Relaxed structures: Mg5S4Se

Films of Mg5S4Se with (11-20) faces were cut to different thicknesses. Each has the bulk's composition, and bare surfaces. Indices refer to the conventional cell of the ordered crystal (R3m). On the cubic axes of the simpler crystal in which S and Se aren't told apart, (11-20) is of the type {110}. The in-plane lattice was held at the bulk's, and all atoms relaxed.

The (11-20) surface of Mg5S4Se (R3m), 6.0 Å film, relaxed in PBEsol (VASP):
30
Lattice="16.6489 -0.0002 0 -0.977 6.9171 0 0 0 17.0328" pbc="T T F"
Se -0.017 5.922 6.249
S 10.796 0.295 6.445
S 4.016 1.718 6.442
S 13.669 3.055 6.435
S 6.899 4.468 6.449
Mg 15.95 3.583 6.741
Mg 13.073 0.799 6.825
Mg 6.293 2.214 6.826
Mg 9.177 4.969 6.831
Mg 2.37 6.395 6.814
S 7.469 0.932 8.516
Mg 9.913 1.254 8.516
Se 0.604 2.34 8.516
Mg 3.161 2.684 8.516
S 10.359 3.686 8.516
Mg 12.803 4.008 8.516
S 3.546 5.124 8.516
Mg 6.002 5.427 8.516
S 13.282 6.437 8.516
Mg -0.92 6.753 8.516
Mg 13.073 0.799 10.207
Mg 6.293 2.214 10.207
Mg 9.177 4.969 10.202
Mg 2.37 6.395 10.219
Mg 15.95 3.583 10.292
S 10.796 0.295 10.588
S 4.016 1.718 10.591
S 13.669 3.055 10.598
S 6.899 4.468 10.584
Se -0.017 5.922 10.784

The (11-20) surface of Mg5S4Se (R3m), 8.1 Å film, relaxed in PBEsol (VASP):
40
Lattice="16.6489 -0.0002 0 -0.977 6.9171 0 0 0 19.0492" pbc="T T F"
Se -0.01 5.915 6.158
S 10.775 0.3 6.427
S 4.015 1.718 6.43
S 13.675 3.053 6.416
S 6.913 4.465 6.428
Mg 15.933 3.624 6.823
Mg 13.017 0.84 6.938
Mg 2.309 6.44 6.939
Mg 6.257 2.253 6.95
Mg 9.151 5.005 6.96
Mg 15.658 6.809 8.324
Mg 9.858 1.302 8.417
Mg 3.11 2.738 8.409
Mg 12.779 4.047 8.42
Mg 5.969 5.478 8.4
S 7.435 0.962 8.608
Se 0.573 2.362 8.58
S 10.352 3.706 8.598
S 3.539 5.153 8.573
S 13.245 6.458 8.574
S 6.946 4.421 10.441
S 10.841 0.247 10.451
S 4.027 1.695 10.477
S 13.734 2.999 10.476
Se 0.085 5.821 10.469
Mg 13.267 0.588 10.629
Mg 6.458 2.019 10.649
Mg 9.37 4.76 10.632
Mg 2.622 6.197 10.64
Mg 16.147 3.351 10.725
Mg 9.64 1.547 12.089
Mg 2.798 2.981 12.111
Mg 12.529 4.298 12.112
Mg 5.768 5.712 12.099
Mg 16.421 0.166 12.226
S 7.401 1.006 12.621
S 10.287 3.759 12.622
S 3.526 5.177 12.619
S 13.186 6.511 12.633
Se 0.479 2.456 12.891
